Relaxed structures: BP

In BP, a fraction x of the B atoms was replaced by Ga. Every composition used one cell of 8 atoms with 4 of these sites, and the atoms and the lattice relaxed.

GaB3P4 (Cm), relaxed in r2SCAN (VASP):
{"group": "Cm", "cell": {"a": 12.569, "b": 3.335, "c": 5.856, "beta": 117.15}, "sites": [["B", "2a", 0.2447, 0, 0.9079], ["B", "2a", 0.2578, 0.5, 0.4261], ["B", "2a", 0.4976, 0, 0.8367], ["Ga", "2a", 0.0023, 0, 0.3341], ["P", "2a", 0.1853, 0.5, 0.0207], ["P", "2a", 0.2027, 0, 0.5327], ["P", "2a", 0.4215, 0, 0.0619], ["P", "2a", 0.4364, 0.5, 0.6283]]}

GaB3P4 (Cm), relaxed in PBEsol (VASP):
{"group": "Cm", "cell": {"a": 12.525, "b": 3.321, "c": 5.835, "beta": 117.17}, "sites": [["B", "2a", 0.2439, 0, 0.9074], ["B", "2a", 0.2579, 0.5, 0.4251], ["B", "2a", 0.4981, 0, 0.8374], ["Ga", "2a", 0.0026, 0, 0.3347], ["P", "2a", 0.1851, 0.5, 0.0209], ["P", "2a", 0.2035, 0, 0.5328], ["P", "2a", 0.4207, 0, 0.0605], ["P", "2a", 0.4366, 0.5, 0.6296]]}

GaB3P4 (Cm), relaxed in GAM (VASP):
{"group": "Cm", "cell": {"a": 12.557, "b": 3.328, "c": 5.856, "beta": 117.22}, "sites": [["B", "2a", 0.2445, 0, 0.9082], ["B", "2a", 0.2578, 0.5, 0.4259], ["B", "2a", 0.4983, 0, 0.837], ["Ga", "2a", 0.0019, 0, 0.3339], ["P", "2a", 0.1854, 0.5, 0.0211], ["P", "2a", 0.204, 0, 0.5344], ["P", "2a", 0.4204, 0, 0.0576], ["P", "2a", 0.436, 0.5, 0.6303]]}

GaB3P4 (Cm), relaxed in LDA (GPAW):
{"group": "Cm", "cell": {"a": 12.483, "b": 3.305, "c": 5.817, "beta": 117.1}, "sites": [["B", "2a", 0.2435, 0, 0.9065], ["B", "2a", 0.2585, 0.5, 0.4255], ["B", "2a", 0.498, 0, 0.8378], ["Ga", "2a", 0.0029, 0, 0.3353], ["P", "2a", 0.185, 0.5, 0.0207], ["P", "2a", 0.2046, 0, 0.5335], ["P", "2a", 0.4194, 0, 0.0574], ["P", "2a", 0.4366, 0.5, 0.6316]]}

GaBP2 (Cm), relaxed in r2SCAN (VASP):
{"group": "Cm", "cell": {"a": 12.993, "b": 3.488, "c": 6.177, "beta": 116.55}, "sites": [["B", "2a", 0.2548, 0.5, 0.0938], ["B", "2a", 0.4946, 0, 0.1517], ["Ga", "2a", 0.0066, 0, 0.6691], ["Ga", "2a", 0.2441, 0, 0.5771], ["P", "2a", 0.1727, 0.5, 0.3102], ["P", "2a", 0.2022, 0, 0.9017], ["P", "2a", 0.4341, 0.5, 0.2458], ["P", "2a", 0.4393, 0, 0.7991]]}

GaBP2 (Cm), relaxed in PBEsol (VASP):
{"group": "Cm", "cell": {"a": 12.918, "b": 3.471, "c": 6.159, "beta": 116.42}, "sites": [["B", "2a", 0.2553, 0.5, 0.0949], ["B", "2a", 0.4943, 0, 0.1516], ["Ga", "2a", 0.0071, 0, 0.6682], ["Ga", "2a", 0.2435, 0, 0.5767], ["P", "2a", 0.1719, 0.5, 0.3082], ["P", "2a", 0.203, 0, 0.9046], ["P", "2a", 0.4341, 0.5, 0.2449], ["P", "2a", 0.4392, 0, 0.7994]]}

GaBP2 (Cm), relaxed in GAM (VASP):
{"group": "Cm", "cell": {"a": 13.011, "b": 3.494, "c": 6.209, "beta": 116.52}, "sites": [["B", "2a", 0.2552, 0.5, 0.0934], ["B", "2a", 0.4949, 0, 0.1523], ["Ga", "2a", 0.0063, 0, 0.6699], ["Ga", "2a", 0.2436, 0, 0.5764], ["P", "2a", 0.1719, 0.5, 0.3061], ["P", "2a", 0.203, 0, 0.9045], ["P", "2a", 0.434, 0.5, 0.2437], ["P", "2a", 0.4394, 0, 0.8021]]}

GaBP2 (Cm), relaxed in LDA (GPAW):
{"group": "Cm", "cell": {"a": 12.868, "b": 3.459, "c": 6.153, "beta": 116.27}, "sites": [["B", "2a", 0.2556, 0.5, 0.0957], ["B", "2a", 0.4941, 0, 0.1509], ["Ga", "2a", 0.0075, 0, 0.667], ["Ga", "2a", 0.2429, 0, 0.5767], ["P", "2a", 0.1711, 0.5, 0.3059], ["P", "2a", 0.2038, 0, 0.9079], ["P", "2a", 0.434, 0.5, 0.2432], ["P", "2a", 0.4393, 0, 0.801]]}

Ga3BP4 (Cm), relaxed in PBEsol (VASP):
{"group": "Cm", "cell": {"a": 13.666, "b": 3.656, "c": 6.381, "beta": 117.16}, "sites": [["B", "2a", 0.2511, 0.5, 0.0927], ["Ga", "2a", 0.0076, 0, 0.6703], ["Ga", "2a", 0.2494, 0, 0.5801], ["Ga", "2a", 0.4946, 0, 0.1606], ["P", "2a", 0.1881, 0.5, 0.3252], ["P", "2a", 0.2006, 0, 0.8957], ["P", "2a", 0.4189, 0.5, 0.2572], ["P", "2a", 0.438, 0, 0.7665]]}

Ga3BP4 (Cm), relaxed in GAM (VASP):
{"group": "Cm", "cell": {"a": 13.814, "b": 3.695, "c": 6.456, "beta": 117.21}, "sites": [["B", "2a", 0.2514, 0.5, 0.0932], ["Ga", "2a", 0.0067, 0, 0.6709], ["Ga", "2a", 0.2504, 0, 0.5798], ["Ga", "2a", 0.4941, 0, 0.1599], ["P", "2a", 0.1887, 0.5, 0.3243], ["P", "2a", 0.2006, 0, 0.8964], ["P", "2a", 0.4182, 0.5, 0.2566], ["P", "2a", 0.4383, 0, 0.7674]]}

Ga3BP4 (Cm), relaxed in LDA (GPAW):
{"group": "Cm", "cell": {"a": 13.651, "b": 3.651, "c": 6.375, "beta": 117.1}, "sites": [["B", "2a", 0.2512, 0.5, 0.0932], ["Ga", "2a", 0.0081, 0, 0.6699], ["Ga", "2a", 0.2491, 0, 0.5802], ["Ga", "2a", 0.4946, 0, 0.1608], ["P", "2a", 0.1882, 0.5, 0.324], ["P", "2a", 0.2013, 0, 0.8978], ["P", "2a", 0.4179, 0.5, 0.2564], ["P", "2a", 0.4379, 0, 0.7661]]}

GaP (P63mc), relaxed in GAM (VASP):
{"group": "P6_3mc", "cell": {"a": 3.885, "c": 6.404}, "sites": [["Ga", "2b", "1/3", "2/3", 0.9999], ["P", "2b", "1/3", "2/3", 0.6259]]}
